Computed properties of InGaS2Te (Imm2)

This crystal was modelled from SbGaS2Te (Imm2; itself made from Ga2S2Te by substitution) by replacing Sb by In.

The geometry is from r2SCAN (VASP, 450 eV cutoff) under symmetry constraints. Single-point runs followed with the hybrid PBE0 (VASP). Values from PBEsol (VASP) follow a separate relaxation.

Computing times, on virtual CPUs of a shared Intel Xeon server
Method | k-points | One run
r2SCAN (VASP) | 4×4×4 | not given
r2SCAN (GPAW) | 4×4×4 | 3.8 min on 4 CPUs
PBEsol (VASP) | 4×4×4 | not given
PBE0 (VASP) | 2×2×2 | not given
One run is the wall time to compute the 10-atom cell from scratch, at fixed geometry with those k-points, plus any analysis of its bands, orbitals and charges, which differs between methods.

The cell's proportions changed by 34% as it relaxed. Spin-orbit coupling is left out of the properties listed below, though the crystal holds Te. The formation energy's elemental references include the S8 molecule.

Property | r2SCAN | PBE0 | PBEsol
Band gap (eV) | 2.22 | 3.44 | 1.72
Formation energy (eV/atom) | −0.675 | n/a | −0.508
Volume per atom (Å³) | 29.05 | n/a | 28.02
Harmonic-mean electron mass (m_e) | 0.247 | n/a | 0.207
Harmonic-mean hole mass (m_e) | n/a | n/a | 0.53

In r2SCAN the gap is direct; the valence edge is mainly Te p and S p.

At 0 K, the machine-learned potential PET-MAD-S 1.6 finds no imaginary vibration in a supercell of 80 atoms.

{"space_group": "Imm2 (No. 44)", "abc_angstrom": [7.186, 7.603, 10.632], "angles": [90, 90, 90], "sites": [["S", "4c", 0.2481, 0, 0.3812], ["S", "4d", 0, 0.2269, 0.1374], ["Ga", "4c", 0.2172, 0, 0.1673], ["In", "4d", 0, 0.2679, 0.9045], ["Te", "2b", 0.5, 0, 0.0179], ["Te", "2a", 0, 0, 0.7347]]}

In has 3 S at 2.50 to 2.54 and 1 Te at 2.72 Å; Ga has 3 S at 2.28 to 2.35 and 1 Te at 2.58 Å.